Relaxed structures: Ba2LaHfO6

In Ba2LaHfO6, a fraction x of the Ba atoms was replaced by Sr. Every composition used one cell of 10 atoms with 2 of these sites, and the atoms and the lattice relaxed.

Ba2LaHfO6 (C2/m), relaxed in OFR2 (VASP):
{"group": "C2/m", "cell": {"a": 10.553, "b": 6.093, "c": 6.18, "beta": 124.94}, "sites": [["Ba", "4i", 0.2475, 0, 0.7374], ["Hf", "2d", 0, 0.5, 0.5], ["La", "2a", 0, 0, 0], ["O", "4i", 0.232, 0.5, 0.8147], ["O", "8j", 0.0475, 0.2623, 0.3162]]}

Ba2LaHfO6 (C2/m), relaxed in HSEsol (our DFT code):
{"group": "C2/m", "cell": {"a": 10.538, "b": 6.073, "c": 6.153, "beta": 124.74}, "sites": [["Ba", "4i", 0.2474, 0, 0.7368], ["Hf", "2d", 0, 0.5, 0.5], ["La", "2a", 0, 0, 0], ["O", "4i", 0.2316, 0.5, 0.8145], ["O", "8j", 0.0488, 0.2618, 0.317]]}

BaSrLaHfO6 (Cm), unstable to distortion according to a learned potential, relaxed in PBEsol (our DFT code):
{"group": "Cm", "cell": {"a": 10.423, "b": 6.047, "c": 6.094, "beta": 124.52}, "sites": [["Ba", "2a", 0.247, 0, 0.7364], ["Hf", "2a", 0.0015, 0.5, 0.5027], ["La", "2a", 0.4978, 0.5, 0.9993], ["O", "2a", 0.2301, 0.5, 0.8428], ["O", "2a", 0.2681, 0, 0.1807], ["O", "4b", 0.0593, 0.2706, 0.317], ["O", "4b", 0.4421, 0.2477, 0.6636], ["Sr", "2a", 0.2525, 0.5, 0.2769]]}

BaSrLaHfO6 (Cm), unstable to distortion according to a learned potential, relaxed in OFR2 (VASP):
{"group": "Cm", "cell": {"a": 10.428, "b": 6.044, "c": 6.098, "beta": 124.51}, "sites": [["Ba", "2a", 0.247, 0, 0.7369], ["Hf", "2a", 0.0018, 0.5, 0.5029], ["La", "2a", 0.4975, 0.5, 0.9989], ["O", "2a", 0.2296, 0.5, 0.8407], ["O", "2a", 0.2688, 0, 0.1826], ["O", "4b", 0.0583, 0.2705, 0.317], ["O", "4b", 0.4429, 0.2468, 0.6642], ["Sr", "2a", 0.2527, 0.5, 0.2758]]}

BaSrLaHfO6 (Cm), unstable to distortion according to a learned potential, relaxed in HSE06 (our DFT code):
{"group": "Cm", "cell": {"a": 10.518, "b": 6.087, "c": 6.105, "beta": 124.18}, "sites": [["Ba", "2a", 0.2473, 0, 0.7359], ["Hf", "2a", 0.0043, 0.5, 0.5046], ["La", "2a", 0.4967, 0.5, 0.9983], ["O", "2a", 0.2291, 0.5, 0.841], ["O", "2a", 0.2707, 0, 0.1837], ["O", "4b", 0.0593, 0.2695, 0.3173], ["O", "4b", 0.4405, 0.2456, 0.6621], ["Sr", "2a", 0.2523, 0.5, 0.2776]]}

BaSrLaHfO6 (Cm), unstable to distortion according to a learned potential, relaxed in HSEsol (our DFT code):
{"group": "Cm", "cell": {"a": 10.423, "b": 6.018, "c": 6.061, "beta": 124.26}, "sites": [["Ba", "2a", 0.2473, 0, 0.7372], ["Hf", "2a", 0.0038, 0.5, 0.5044], ["La", "2a", 0.4972, 0.5, 0.9987], ["O", "2a", 0.2294, 0.5, 0.842], ["O", "2a", 0.2702, 0, 0.183], ["O", "4b", 0.0599, 0.2696, 0.3176], ["O", "4b", 0.4399, 0.2468, 0.6615], ["Sr", "2a", 0.2525, 0.5, 0.2766]]}

Sr2LaHfO6 (C2/m), unstable to distortion according to a learned potential, relaxed in PBEsol (our DFT code):
{"group": "C2/m", "cell": {"a": 10.29, "b": 5.988, "c": 6.008, "beta": 123.82}, "sites": [["Hf", "2d", 0, 0.5, 0.5], ["La", "2a", 0, 0, 0], ["O", "4i", 0.229, 0.5, 0.8439], ["O", "8j", 0.0681, 0.26, 0.3365], ["Sr", "4i", 0.2461, 0, 0.7206]]}

Sr2LaHfO6 (C2/m), unstable to distortion according to a learned potential, relaxed in OFR2 (VASP):
{"group": "C2/m", "cell": {"a": 10.298, "b": 5.986, "c": 6.015, "beta": 123.82}, "sites": [["Hf", "2d", 0, 0.5, 0.5], ["La", "2a", 0, 0, 0], ["O", "4i", 0.2284, 0.5, 0.8414], ["O", "8j", 0.067, 0.2604, 0.3359], ["Sr", "4i", 0.2459, 0, 0.7216]]}

Sr2LaHfO6 (C2/m), unstable to distortion according to a learned potential, relaxed in HSE06 (our DFT code):
{"group": "C2/m", "cell": {"a": 10.413, "b": 6.031, "c": 6.004, "beta": 123.51}, "sites": [["Hf", "2d", 0, 0.5, 0.5], ["La", "2a", 0, 0, 0], ["O", "4i", 0.2272, 0.5, 0.8419], ["O", "8j", 0.0684, 0.2606, 0.3368], ["Sr", "4i", 0.2468, 0, 0.7191]]}

Sr2LaHfO6 (C2/m), unstable to distortion according to a learned potential, relaxed in HSEsol (our DFT code):
{"group": "C2/m", "cell": {"a": 10.288, "b": 5.948, "c": 5.977, "beta": 123.56}, "sites": [["Hf", "2d", 0, 0.5, 0.5], ["La", "2a", 0, 0, 0], ["O", "4i", 0.228, 0.5, 0.8414], ["O", "8j", 0.0688, 0.2594, 0.3371], ["Sr", "4i", 0.2461, 0, 0.721]]}
